Computed properties of V5CrRu4 (P4/mmm)

The starting structure is a calculated one from the Alexandria database (agm003639700).

Structure relaxed by r2SCAN in a DFT program. Relaxed separately: the hybrid HSE06 and PBEsol.

Computing times, on virtual CPUs of a shared AMD EPYC server
Method | k-points | One run
r2SCAN | 10×10×2 | 55 s on 1 CPU
PBEsol | 10×10×2 | 51 s on 1 CPU
r2SCAN+rVV10 | 10×10×2 | 40 s on 1 CPU
HSE06 | 10×10×2 | 1.9 min on 6 CPUs
One run is the wall time to compute the 10-atom cell from scratch, at fixed geometry with those k-points, plus any analysis of its bands, orbitals and charges, which differs between methods.

The properties listed below are for a state with no moment on Cr. HSE06 tends to make a metal's bands too wide and its moments too large, so a GGA is often nearer to measurement. The density of states is a broadened average over interpolated bands, and can be 20% or more from the value at the Fermi level itself.

The crystal is tetragonal (P4/mmm). Its primitive cell in JSON:
{"lattice_angstrom": [[2.9569, 0.0, 0.0], [0.0, 2.9569, 0.0], [0.0, 0.0, 14.9487]], "species": ["V", "V", "V", "V", "V", "Cr", "Ru", "Ru", "Ru", "Ru"], "fractional": [[0.0, 0.0, 0.0], [0.0, 0.0, 0.2032], [0.0, 0.0, 0.7968], [0.0, 0.0, 0.4078], [0.0, 0.0, 0.5922], [0.5, 0.5, 0.5], [0.5, 0.5, 0.1002], [0.5, 0.5, 0.8998], [0.5, 0.5, 0.3023], [0.5, 0.5, 0.6977]]}

Property | Method and value
Formation energy (eV/atom) | r2SCAN gives −0.279, HSE06 gives −0.281, PBEsol gives −0.245
Volume per atom (Å³) | r2SCAN gives 13.07, HSE06 gives 12.86, PBEsol gives 12.86
Bulk modulus (GPa) | r2SCAN gives 267, HSE06 gives 281, PBEsol gives 271
Density of states at E_F (states/eV per atom) | r2SCAN gives 1.11, HSE06 gives 0.79, PBEsol gives 1.18

It has no band gap in r2SCAN, and the states at the Fermi level are mainly V d and Ru d. It has none in HSE06 either.

At 0 K, PBEsol finds no imaginary vibration at the zone centre.